Computed properties of GeV4C4Sn (Imm2)

GeV4C4Sn was derived from GeSi4C4Sn (Imm2; itself made from SiC by substitution) by replacing Si by V.

Method
VASP relaxed the cell in PBEsol, with PBE PAW potentials (C, V_sv, Ge_d, Sn_d), a 520 eV cutoff, Gaussian smearing of 0.1 eV. A copy was also relaxed with the machine-learned potential MACE-MPA-0.

Computing times, on virtual CPUs of a shared server
Method | k-points | One run
PBEsol (VASP) | 8×8×8 | 5.6 min on 12 CPUs
MACE-MPA-0 | n/a | under 1 s on 1 CPU
One run is the wall time to compute the 10-atom cell from scratch, at fixed geometry with those k-points, plus any analysis of its bands, orbitals and charges, which differs between methods.

A machine-learned potential finds that this structure, once disturbed, distorts and gains at least 70 meV per atom. The formation energy's elemental references include diamond-cubic C. The spins were started parallel, and another order may lie lower.

Structure
The crystal is orthorhombic (Imm2). Its primitive cell in JSON:
{"lattice_angstrom": [[-3.2317, 0.0, 0.0], [0.0, -3.2823, 0.0], [-1.6159, 1.6411, 13.0192]], "species": ["C", "C", "C", "C", "V", "V", "V", "V", "Ge", "Sn"], "fractional": [[0.3909, 0.6091, 0.2181], [0.7836, 0.2164, 0.4328], [0.2027, 0.7973, 0.5945], [0.6192, 0.3808, 0.7615], [0.2405, 0.2595, 0.519], [0.6589, 0.8411, 0.6821], [0.082, 0.418, 0.8359], [0.4302, 0.0698, 0.1396], [0.0057, 0.9943, 0.9886], [0.836, 0.664, 0.3279]]}

Properties
Property | Method and value
Formation energy (eV/atom) | PBEsol gives 0.456, MACE-MPA-0 gives 0.317
Spin moment per atom (μB) | PBEsol gives 0.21
Volume per atom (Å³) | PBEsol gives 13.81, MACE-MPA-0 gives 14.04
Bulk modulus (GPa) | MACE-MPA-0 gives 127

It has no band gap in PBEsol, and the states at the Fermi level are mainly V d.

Stability
At 0 K, MACE-MPA-0 finds it unstable, with imaginary vibration in a supercell of 40 atoms (down to 41i cm⁻¹). In PBEsol it is unstable against its elements.